Computed properties of TaW6N7 (R-3)

TaW6N7 was derived from TaNb6N7 (R-3; itself made from NbN by substitution) by replacing Nb by W.

Method
Structure relaxed by PBEsol in a DFT program. Relaxed separately: the machine-learned potential MACE-MPA-0.

Computing times, on virtual CPUs of a shared Intel Xeon (Granite Rapids) server
Method | k-points | One run
PBEsol | 6×6×6 | 67 s on 1 CPU
r2SCAN | 6×6×6 | 62 s on 1 CPU
MACE-MPA-0 | n/a | under 1 s on 1 CPU
One run is the wall time to compute the 14-atom cell from scratch, at fixed geometry with those k-points, plus any analysis of its bands, orbitals and charges, which differs between methods.

A machine-learned potential finds that this structure, once disturbed, distorts and gains at least 227 meV per atom. The density of states is a broadened average over interpolated bands, and can be 20% or more from the value at the Fermi level itself. A review of the runs doubts the density of states, as the average over energy may be far from the value at the Fermi level itself, and can even change the other way.

Properties
Property | Method and value
Formation energy (eV/atom) | PBEsol gives −0.192, MACE-MPA-0 gives −0.136
Volume per atom (Å³) | PBEsol gives 10.13, MACE-MPA-0 gives 10.56
Density of states within 0.4 eV of E_F (states/eV per atom) | PBEsol gives 0.40

It has no band gap in PBEsol, and the states at the Fermi level are mainly W d.

Stability
At 0 K, MACE-MPA-0 finds it unstable against strain.

Structure
data_TaW6N7
_symmetry_space_group_name_H-M 'R-3'
_symmetry_Int_Tables_number 148
_cell_length_a 8.184
_cell_length_b 8.184
_cell_length_c 7.333
_cell_angle_alpha 90
_cell_angle_beta 90
_cell_angle_gamma 120
loop_
_atom_site_label
_atom_site_fract_x
_atom_site_fract_y
_atom_site_fract_z
N1 0.1708 0.2249 0.1995
N2 0 0 0.5
W1 0.2721 0.0635 0.3292
Ta1 0 0 0